Orthorhombic LaCu2BiO2S2 from first principles

This crystal was derived from LaCu2BiO2Te2 (P4mm) by rearranging the La and Bi atoms into a pattern of space group Cmm2, then replacing Te by S.

Method
The geometry is from r2SCAN (VASP, 520 eV cutoff) under symmetry constraints. Single-point runs followed with the hybrid HSE06 (VASP).

Computing times, on virtual CPUs of a shared Intel Xeon server
Method | k-points | One run
r2SCAN (VASP) | 4×4×2 | 7 min on 16 CPUs
M05 (VASP) | 2×2×1 | 8.7 min on 8 CPUs
HSE06 (VASP) | 2×2×1 | 6.2 min on 8 CPUs
One run is the wall time to compute the 24-atom cell from scratch, at fixed geometry with those k-points, plus any analysis of its bands, orbitals and charges, which differs between methods.

The HSE06 k-mesh misses a band edge, which was reached by a step of 0.34 eV along the r2SCAN bands. Spin-orbit coupling is left out of the properties listed below, though the crystal holds Bi. The formation energy's elemental references include the S8 molecule. Optical values are for the mean permittivity over polarisations, from direct transitions, broadened by 0.1 eV or more, and lack excitons, local fields and phonons. They have a k-mesh of their own (6×6×4), which can leave them a few per cent off. For HSE06 they come from the transitions of r2SCAN, all moved by the difference between the direct gaps, which can jump by a few tenths of an eV where that gap changes its k-point or its bands. The onset of absorption is not the band gap. In tests on known crystals, it was typically 23% too low in PBEsol and 8% too low in r2SCAN, but 9% too high with the hybrid HSE06.

Structure
{"space_group": "Cmm2 (No. 35)", "abc_angstrom": [5.544, 16.603, 8.61], "angles": [90, 90, 90], "sites": [["O", "4c", 0.25, 0.25, 0.1229], ["O", "8f", 0.2569, 0.0834, 0.1323], ["Cu", "4c", 0.25, 0.25, 0.6228], ["Cu", "8f", 0.2569, 0.0838, 0.6298], ["S", "4e", 0, 0.1641, 0.4706], ["S", "2b", 0, 0.5, 0.4715], ["S", "4e", 0, 0.3306, 0.7917], ["S", "2a", 0, 0, 0.7911], ["La", "4e", 0, 0.1631, 0.9652], ["Bi", "2b", 0, 0.5, 0.9991], ["Bi", "4e", 0, 0.3298, 0.2625], ["La", "2a", 0, 0, 0.2956]]}

Stability
At 0 K, the machine-learned potential SevenNet-0 finds a vibration that is very soft or unstable.

Properties
Property | r2SCAN | HSE06
Band gap (eV) | 1.49 | 2.26
Formation energy (eV/atom) | −1.559 | n/a
Volume per atom (Å³) | 16.51 | n/a
Onset of strong absorption (10 per μm), in eV | 2.26 | 2.99

In r2SCAN the gap is nearly direct; the valence edge is mainly Cu d and S p. M05 typically makes a semiconductor's gap 0.8 eV too wide. The hybrid M05 in the program VASP disagrees on the band gap, giving 3.11 eV. mBJ in the program VASP has no result, as it failed a test of convergence.